Relaxed structures: Y3Sc3FeSb2

A uniaxial stress strained Y3Sc3FeSb2 along [010]. Positive strain is tensile. Indices refer to the conventional cell of the ordered crystal (Amm2). The atoms and the rest of the lattice relaxed, so that the only stress is the imposed one.

Y3Sc3FeSb2 (Amm2), relaxed in PBEsol (VASP):
{"group": "Amm2", "cell": {"a": 3.996, "b": 13.465, "c": 7.847}, "sites": [["Fe", "2b", 0.5, 0, 0.0322], ["Sb", "4d", 0, 0.1628, 0.4921], ["Sc", "2b", 0.5, 0, 0.3802], ["Sc", "4d", 0, 0.1158, 0.1176], ["Y", "2a", 0, 0, 0.7762], ["Y", "4e", 0.5, 0.202, 0.796]]}

Y3Sc3FeSb2 (Amm2), relaxed in vdW-DF-C09 (SIESTA):
{"group": "Amm2", "cell": {"a": 4.006, "b": 13.46, "c": 7.851}, "sites": [["Fe", "2b", 0.5, 0, 0.0312], ["Sb", "4d", 0, 0.1629, 0.492], ["Sc", "2b", 0.5, 0, 0.3803], ["Sc", "4d", 0, 0.1157, 0.1174], ["Y", "2a", 0, 0, 0.7763], ["Y", "4e", 0.5, 0.2013, 0.7967]]}

Y3Sc3FeSb2 (Amm2), -1% uniaxial strain along [010], relaxed in r2SCAN (VASP):
{"group": "Amm2", "cell": {"a": 4.086, "b": 13.499, "c": 7.941}, "sites": [["Fe", "2b", 0.5, 0, 0.037], ["Sb", "4d", 0, 0.163, 0.4917], ["Sc", "2b", 0.5, 0, 0.381], ["Sc", "4d", 0, 0.1154, 0.1168], ["Y", "2a", 0, 0, 0.7762], ["Y", "4e", 0.5, 0.2026, 0.7944]]}

Y3Sc3FeSb2 (Amm2), -1% uniaxial strain along [010], relaxed in PBEsol (VASP):
{"group": "Amm2", "cell": {"a": 4.011, "b": 13.331, "c": 7.862}, "sites": [["Fe", "2b", 0.5, 0, 0.0327], ["Sb", "4d", 0, 0.1624, 0.492], ["Sc", "2b", 0.5, 0, 0.3803], ["Sc", "4d", 0, 0.1163, 0.1175], ["Y", "2a", 0, 0, 0.7774], ["Y", "4e", 0.5, 0.2022, 0.7953]]}

Y3Sc3FeSb2 (Amm2), -1% uniaxial strain along [010], relaxed in vdW-DF-C09 (SIESTA):
{"group": "Amm2", "cell": {"a": 4.023, "b": 13.326, "c": 7.863}, "sites": [["Fe", "2b", 0.5, 0, 0.0317], ["Sb", "4d", 0, 0.1625, 0.4918], ["Sc", "2b", 0.5, 0, 0.3804], ["Sc", "4d", 0, 0.1162, 0.1173], ["Y", "2a", 0, 0, 0.7773], ["Y", "4e", 0.5, 0.2015, 0.7961]]}

Y3Sc3FeSb2 (Amm2), +1% uniaxial strain along [010], relaxed in r2SCAN (VASP):
{"group": "Amm2", "cell": {"a": 4.059, "b": 13.772, "c": 7.91}, "sites": [["Fe", "2b", 0.5, 0, 0.9643], ["Sb", "4d", 0, 0.1638, 0.5079], ["Sc", "2b", 0.5, 0, 0.6196], ["Sc", "4d", 0, 0.1142, 0.8828], ["Y", "2a", 0, 0, 0.226], ["Y", "4e", 0.5, 0.2022, 0.2042]]}

Y3Sc3FeSb2 (Amm2), +1% uniaxial strain along [010], relaxed in PBEsol (VASP):
{"group": "Amm2", "cell": {"a": 3.981, "b": 13.6, "c": 7.832}, "sites": [["Fe", "2b", 0.5, 0, 0.9681], ["Sb", "4d", 0, 0.1631, 0.5078], ["Sc", "2b", 0.5, 0, 0.62], ["Sc", "4d", 0, 0.1153, 0.8823], ["Y", "2a", 0, 0, 0.2249], ["Y", "4e", 0.5, 0.2018, 0.2034]]}

Y3Sc3FeSb2 (Amm2), +1% uniaxial strain along [010], relaxed in vdW-DF-C09 (SIESTA):
{"group": "Amm2", "cell": {"a": 3.992, "b": 13.596, "c": 7.836}, "sites": [["Fe", "2b", 0.5, 0, 0.969], ["Sb", "4d", 0, 0.1632, 0.5079], ["Sc", "2b", 0.5, 0, 0.6197], ["Sc", "4d", 0, 0.1152, 0.8826], ["Y", "2a", 0, 0, 0.2249], ["Y", "4e", 0.5, 0.2012, 0.2027]]}

Y3Sc3FeSb2 (Amm2), +2% uniaxial strain along [010], relaxed in r2SCAN (VASP):
{"group": "Amm2", "cell": {"a": 4.046, "b": 13.909, "c": 7.895}, "sites": [["Fe", "2b", 0.5, 0, 0.9648], ["Sb", "4d", 0, 0.1642, 0.5078], ["Sc", "2b", 0.5, 0, 0.62], ["Sc", "4d", 0, 0.1135, 0.8826], ["Y", "2a", 0, 0, 0.2271], ["Y", "4e", 0.5, 0.2021, 0.2037]]}

Y3Sc3FeSb2 (Amm2), +2% uniaxial strain along [010], relaxed in PBEsol (VASP):
{"group": "Amm2", "cell": {"a": 3.967, "b": 13.735, "c": 7.818}, "sites": [["Fe", "2b", 0.5, 0, 0.9685], ["Sb", "4d", 0, 0.1634, 0.5077], ["Sc", "2b", 0.5, 0, 0.6202], ["Sc", "4d", 0, 0.1148, 0.8822], ["Y", "2a", 0, 0, 0.226], ["Y", "4e", 0.5, 0.2016, 0.2028]]}

Y3Sc3FeSb2 (Amm2), +2% uniaxial strain along [010], relaxed in vdW-DF-C09 (SIESTA):
{"group": "Amm2", "cell": {"a": 3.979, "b": 13.73, "c": 7.821}, "sites": [["Fe", "2b", 0.5, 0, 0.9693], ["Sb", "4d", 0, 0.1635, 0.5078], ["Sc", "2b", 0.5, 0, 0.6198], ["Sc", "4d", 0, 0.1147, 0.8824], ["Y", "2a", 0, 0, 0.2261], ["Y", "4e", 0.5, 0.201, 0.2021]]}

Y3Sc3FeSb2 (Amm2), +2% uniaxial strain along [010], other dimensions held, relaxed in r2SCAN (VASP):
{"group": "Amm2", "cell": {"a": 4.072, "b": 13.909, "c": 7.925}, "sites": [["Fe", "2b", 0.5, 0, 0.9645], ["Sb", "4d", 0, 0.1642, 0.5077], ["Sc", "2b", 0.5, 0, 0.6206], ["Sc", "4d", 0, 0.1134, 0.8827], ["Y", "2a", 0, 0, 0.2268], ["Y", "4e", 0.5, 0.2023, 0.2036]]}

Y3Sc3FeSb2 (Amm2), +2% uniaxial strain along [010], other dimensions held, relaxed in PBEsol (VASP):
{"group": "Amm2", "cell": {"a": 3.996, "b": 13.735, "c": 7.847}, "sites": [["Fe", "2b", 0.5, 0, 0.9686], ["Sb", "4d", 0, 0.1635, 0.5076], ["Sc", "2b", 0.5, 0, 0.6208], ["Sc", "4d", 0, 0.1145, 0.8822], ["Y", "2a", 0, 0, 0.2255], ["Y", "4e", 0.5, 0.2017, 0.2028]]}

Y3Sc3FeSb2 (Amm2), +2% uniaxial strain along [010], other dimensions held, relaxed in vdW-DF-C09 (SIESTA):
{"group": "Amm2", "cell": {"a": 4.006, "b": 13.73, "c": 7.851}, "sites": [["Fe", "2b", 0.5, 0, 0.9696], ["Sb", "4d", 0, 0.1636, 0.5077], ["Sc", "2b", 0.5, 0, 0.6206], ["Sc", "4d", 0, 0.1144, 0.8825], ["Y", "2a", 0, 0, 0.2255], ["Y", "4e", 0.5, 0.201, 0.202]]}
